Ca4Cr6ReO16 (C2)

The starting structure is that of Ca4Al6WO16 (I-43m), with Al replaced by Cr, and W replaced by Re.

VASP relaxed the atoms and the lattice in PBE+U, with PBE PAW potentials (O, Ca_pv, Cr_pv, Re), a 520 eV cutoff, Gaussian smearing of 0.05 eV, U = 3.7 eV on Cr d and 4×4×4 k-points along the computed cell's own vectors. r2SCAN was run once at that geometry, with no U, from the same starting spins. Its potential for Cr has the 3p shell in the core. The spins are collinear and spin–orbit coupling is left out, so no moment has an orbital part. An atom's moment is the part within a sphere round it, so the atoms' moments needn't add up to the cell's. In a test, such moments on V to Ni lay typically 0.2 to 0.4 μB from measured ordered moments. In a test, a search of spin orders like the one below ended with antiparallel spins for three in four known antiferromagnets, and with parallel ones for seven in eight ferromagnets.

Computing times, on virtual CPUs of a shared Intel Xeon server
Method | k-points | Work | Runs | Total CPU time
PBE+U (VASP) | 4×4×4 | 1 cell of 27 atoms, relaxed | 29 | 53 h
r2SCAN (VASP) | 4×4×4 | 1 cell of 27 atoms, fixed geometry | 1 | 3.3 h
A total includes any relaxation, mostly from another method's geometry, and further runs for band edges, spin states, other properties or references, whose cells and meshes can differ.

The PBE+U formation energy is against the pure elements, each relaxed by the same method but with no U on Cr. It includes the fitted corrections of Wang et al. (2021) that the Materials Project uses: −0.687 eV for each O and −1.999 eV for each Cr. In a test on known compounds, such values lay typically 0.05 eV per atom from measured enthalpies, and over 0.18 in one case of ten. It doesn't show whether the crystal is stable against other compounds.

The crystal is monoclinic, C2 (No. 5), with a = 14.071 Å, b = 8.725 Å, c = 9.951 Å, β = 134.3°. These and the sites are of the conventional cell, and the computed one has 27 atoms.

Element | Site | Position | Spin moment in PBE+U (μB) | Spin moment in r2SCAN (μB)
O | 4c | 0.3007, 0.0268, 0.6258 | 0.01 | 0.01
O | 4c | 0.4931, 0.2093, 0.2909 | −0.04 | −0.02
O | 4c | 0.1672, 0.1634, 0.7357 | 0.06 | 0.04
O | 4c | 0.2986, 0.2889, 0.3079 | 0.01 | 0.00
O | 4c | 0.0694, 0.3402, 0.4195 | 0.00 | 0.00
O | 4c | 0.3286, 0.9675, 0.0301 | −0.01 | −0.01
O | 4c | 0.1333, 0.8905, 0.1809 | 0.00 | 0.00
O | 4c | 0.0481, 0.1220, 0.9119 | 0.00 | 0.00
Ca | 4c | 0.2561, 0.2182, 0.0326 | 0.00 | 0.00
Ca | 4c | 0.2771, 0.2808, 0.5282 | 0.00 | 0.00
Cr | 2b | 0, 0.2363, 1/2 | −2.83 | −2.69
Cr | 4c | 0.2392, 0.4928, 0.2256 | −2.86 | −2.75
Cr | 4c | 0.0127, 0.5026, 0.2565 | 2.85 | 2.72
Cr | 2b | 0, 0.7514, 1/2 | 3.64 | 3.56
Re | 2a | 0, 0.0063, 0 | 0.00 | 0.00

Net spin moment of the 27-atom cell: PBE+U gives 1.00 μB, r2SCAN gives 1.00 μB
Formation energy: PBE+U gives −2.402 eV/atom
Volume: PBE+U gives 16.19 Å³ per atom

In PBE+U the state given has antiparallel spins that don't cancel, and a gap at the computed k-points. Its spins started with sizes of 4 μB on Cr. The crystal was first relaxed from a start with parallel spins, and two other patterns of signs were then tried at that geometry. The lower lay 9 meV per atom of Cr below the first state, so it was relaxed in its turn and is the one given. The first had parallel spins, with a net moment of 19.00 μB for this cell. So small a difference leaves the true order open. The relaxation kept the symmetry of the atoms and their starting spins. Any distortions of under 0.02 Å were then averaged out. The crystal started in the space group I-43m and ended in C2. That change may belong to this one state at 0 K, and need not be seen in a sample.